Relaxed structures: GeSi11

One point defect at a time was put into GeSi11: Si vacancy (site 1 of 11); Ge-on-Si antisite (site 7 of 11); Si vacancy (site 9 of 11). The perfect cell has 36 atoms. Its lattice was held, and the atoms relaxed.

A neutral Si vacancy (site 1 of 11) in GeSi11 (Cm), 36-atom cell, spin-polarized, relaxed in PBE (GPAW):
35
Lattice="6.445 -5.8336 0.0006 6.445 5.8336 0.0006 -4.6863 0 9.9413" pbc="T T T"
Si 1.769 -1.941 0.806
Si 8.208 0 0.805
Si 1.769 1.941 0.806
Si 5.886 -3.885 1.2
Si 5.865 0 1.201
Si 5.886 3.885 1.2
Ge 5.267 -1.949 2.502
Ge -1.163 0 2.486
Ge 5.267 1.949 2.502
Si 2.875 -1.949 2.934
Si 9.322 0 2.907
Si 2.875 1.949 2.934
Si 8.746 -1.925 4.174
Si 2.386 0 4.184
Si 8.746 1.925 4.174
Si 6.395 -1.898 4.647
Si 0.06 0 4.604
Si 6.395 1.898 4.647
Si -0.574 -1.939 5.812
Si -0.574 1.939 5.812
Si 5.62 0 5.885
Si 3.525 -3.882 6.214
Si 3.525 3.882 6.214
Si 3.004 -1.904 7.405
Si 3.004 1.904 7.405
Si 9.35 0 7.457
Si 0.651 -1.926 7.845
Si 6.988 0 7.84
Si 0.651 1.926 7.845
Si 0.032 -3.884 9.091
Si 0.021 0 9.083
Si 0.032 3.884 9.091
Si 4.13 -1.935 9.491
Si -2.326 0 9.509
Si 4.13 1.935 9.491

A neutral Ge-on-Si antisite (site 7 of 11) in GeSi11 (Cm), 36-atom cell, relaxed in PBE (GPAW):
36
Lattice="6.445 -5.8336 0.0006 6.445 5.8336 0.0006 -4.6863 0 9.9413" pbc="T T T"
Ge 8.208 -3.889 0.815
Si 8.207 0.006 0.815
Si 8.207 3.883 0.815
Si 5.83 -3.889 1.206
Si 5.874 -0.001 1.198
Si 5.874 3.89 1.198
Ge 5.262 -1.939 2.491
Ge 11.707 -0.005 2.491
Ge 5.281 1.945 2.49
Si 2.878 -1.941 2.91
Si 9.323 -0.004 2.911
Si 2.905 1.945 2.942
Si 2.34 -3.889 4.158
Si 8.779 -1.943 4.164
Si 2.334 -0.001 4.164
Si 6.454 -1.946 4.599
Si 0.009 0.001 4.599
Si 6.463 1.945 4.601
Si -0.584 -1.945 5.816
Si 5.861 0 5.817
Si -0.585 1.945 5.816
Si 3.525 -3.889 6.218
Si 3.52 0 6.219
Si 3.52 3.889 6.219
Si 2.937 -1.943 7.449
Si -3.508 -0.002 7.449
Si 2.929 1.945 7.455
Si 0.599 -1.947 7.868
Si 7.044 0.003 7.868
Si 0.591 1.945 7.869
Si 6.456 -1.939 9.092
Si 0.011 -0.005 9.092
Si 6.438 1.945 9.092
Si 4.124 -1.912 9.501
Si -2.321 -0.033 9.5
Si 4.105 1.945 9.519

A neutral Si vacancy (site 9 of 11) in GeSi11 (Cm), 36-atom cell, spin-polarized, relaxed in PBE (GPAW):
35
Lattice="6.445 -5.8336 0.0006 6.445 5.8336 0.0006 -4.6863 0 9.9413" pbc="T T T"
Si 8.26 -0.027 0.787
Si 1.815 1.972 0.787
Si 8.149 3.889 0.801
Si 5.772 3.889 1.016
Si 5.901 -3.869 1.19
Si 5.901 -0.02 1.19
Ge 5.287 1.969 2.434
Ge 5.287 5.809 2.434
Ge 5.266 -1.945 2.496
Si 2.857 -1.945 2.901
Si 9.343 0.002 2.899
Si 2.898 1.942 2.898
Si 2.333 0.004 4.157
Si 8.778 1.941 4.157
Si 2.344 3.889 4.155
Si 6.454 -1.945 4.616
Si 0.009 0 4.603
Si 6.454 1.945 4.604
Si -0.589 -1.945 5.821
Si 5.855 -0.012 5.864
Si -0.59 1.956 5.863
Si 3.503 -3.895 6.228
Si 3.503 0.006 6.228
Si 3.506 3.889 6.233
Si 2.973 -1.945 7.478
Si 9.334 -0.016 7.484
Si 2.889 1.961 7.484
Si 0.614 -1.945 7.867
Si 6.988 -0.062 7.956
Si 0.543 2.006 7.955
Si 0.009 0.009 9.102
Si 6.454 1.935 9.102
Si 4.27 -1.945 9.482
Si -2.333 -0.009 9.526
Si 4.112 1.954 9.527
